BaSrPt2O6 (P-6m2)

The starting structure is that of BaNiO3 (P6_3/mmc), with half of the Ba replaced by Sr and Ni replaced by Pt in one ordered arrangement.

Structure relaxed by r2SCAN in the program VASP. Also run on that structure: the hybrid HSE03 (VASP). Relaxed separately: PBEsol (VASP) and the machine-learned potential MACE-MPA-0+D3(BJ).

Computing times, on virtual CPUs of a shared AMD EPYC server
Method | k-points | One run
r2SCAN (VASP) | 6×6×5 | not given
r2SCAN (GPAW) | 6×6×5 | 4.1 min on 8 CPUs
PBEsol (VASP) | 6×6×5 | not given
LAK (VASP) | 6×6×5 | not given
HSE03 (VASP) | 3×3×3 | not given
MACE-MPA-0+D3(BJ) | n/a | under 1 s on 1 CPU
One run is the wall time to compute the 10-atom cell from scratch, at fixed geometry with those k-points, plus any analysis of its bands, orbitals and charges, which differs between methods.

A machine-learned potential finds that this structure, once disturbed, distorts and gains at least 63 meV per atom. Spin-orbit coupling is left out of the properties listed below, though the crystal holds Pt.

data_BaSrPt2O6
_symmetry_space_group_name_H-M 'P-6m2'
_symmetry_Int_Tables_number 187
_cell_length_a 5.563
_cell_length_b 5.563
_cell_length_c 5.513
_cell_angle_alpha 90
_cell_angle_beta 90
_cell_angle_gamma 120
loop_
_atom_site_label
_atom_site_fract_x
_atom_site_fract_y
_atom_site_fract_z
O1 0.3114 0.1557 0.5
O2 0.1558 0.3116 0
Sr1 0.3333 0.6667 0.5
Ba1 0.6667 0.3333 0
Pt1 0 0 0.2499

Property | r2SCAN | HSE03 | PBEsol | MACE-MPA-0+D3(BJ)
Band gap (eV) | 2.03 | 3.09 | 1.62 | n/a
Formation energy (eV/atom) | −1.675 | n/a | −1.576 | −1.615
Volume per atom (Å³) | 14.78 | n/a | 14.48 | 14.97
Harmonic-mean electron mass (m_e) | 0.938 | n/a | 0.877 | n/a
Harmonic-mean hole mass (m_e) | 1.89 | n/a | n/a | n/a

In r2SCAN the gap is indirect; the valence edge is mainly O p and Pt d; the conduction edge is mainly Pt d and O p.

At 0 K, MACE-MPA-0+D3(BJ) finds it unstable against strain.